Relaxed structures: EuPd3B

In EuPd3B, every Eu atom was replaced by La, Gd or Lu. Each began in the structure of EuPd3B, and the atoms and the lattice relaxed within its symmetry.

GdPd3B (Pm-3m), spin-polarized, unstable to distortion according to a learned potential, relaxed in PBEsol (VASP):
{"group": "Pm-3m", "cell": {"a": 4.276}, "sites": [["B", "1b", 0.5, 0.5, 0.5], ["Gd", "1a", 0, 0, 0], ["Pd", "3c", 0, 0.5, 0.5]]}

LuPd3B (Pm-3m), unstable to distortion according to a learned potential, relaxed in PBEsol (VASP):
{"group": "Pm-3m", "cell": {"a": 4.229}, "sites": [["B", "1b", 0.5, 0.5, 0.5], ["Lu", "1a", 0, 0, 0], ["Pd", "3c", 0, 0.5, 0.5]]}

LaPd3B (Pm-3m), held on the lattice of EuPd3B, relaxed in PBEsol (VASP):
{"group": "Pm-3m", "cell": {"a": 4.295}, "sites": [["B", "1b", 0.5, 0.5, 0.5], ["La", "1a", 0, 0, 0], ["Pd", "3c", 0, 0.5, 0.5]]}
